Computed properties of RuCoSn2 (P6/mmm)

This crystal was modelled from FeCoSn2 (P6/mmm; itself made from CoSn by substitution) by replacing Fe by Ru.

We optimised the atoms and lattice with plane-wave PBEsol in VASP, keeping the symmetry. For comparison we relaxed it with the machine-learned potential MACE-MPA-0.

Computing times, on virtual CPUs of a shared server
Method | k-points | One run
PBEsol (VASP) | 7×7×4 | 3.2 min on 16 CPUs
r2SCAN (VASP) | 7×7×4 | 6.5 min on 12 CPUs
MACE-MPA-0 | n/a | under 1 s on 1 CPU
One run is the wall time to compute the 12-atom cell from scratch, at fixed geometry with those k-points, plus any analysis of its bands, orbitals and charges, which differs between methods.

Bulk RuCoSn2 was computed with parallel spins. At its relaxed geometry under PBEsol, one antiparallel start ends within 15 meV per magnetic atom, so the true order is left open.

The crystal is hexagonal (P6/mmm). Its primitive cell in JSON:
{"lattice_angstrom": [[5.408, 0.0, 0.0], [-2.704, 4.6834, 0.0], [0.0, 0.0, 8.54]], "species": ["Ru", "Ru", "Ru", "Co", "Co", "Co", "Sn", "Sn", "Sn", "Sn", "Sn", "Sn"], "fractional": [[0.0, 0.5, 0.5], [0.5, 0.5, 0.5], [0.5, 0.0, 0.5], [0.0, 0.5, 0.0], [0.5, 0.5, 0.0], [0.5, 0.0, 0.0], [0.6667, 0.3333, 0.2388], [0.3333, 0.6667, 0.2388], [0.0, 0.0, 0.0], [0.6667, 0.3333, 0.7612], [0.3333, 0.6667, 0.7612], [0.0, 0.0, 0.5]]}

Property | Method and value
Formation energy (eV/atom) | PBEsol gives −0.051, MACE-MPA-0 gives −0.008
Spin moment per atom (μB) | PBEsol gives 0.23
Volume per atom (Å³) | PBEsol gives 18.03, MACE-MPA-0 gives 18.47
Bulk modulus (GPa) | MACE-MPA-0 gives 138

It has no band gap in PBEsol, and the states at the Fermi level are mainly Ru d and Co d. r2SCAN in the program VASP disagrees on the spin moment per atom, giving 0.51 μB. Local-orbital LDA in the program GPAW disagrees on the spin moment per atom, giving 0.04 μB.

At 0 K, MACE-MPA-0 finds it unstable, with imaginary vibration at the zone centre (down to 73i cm⁻¹).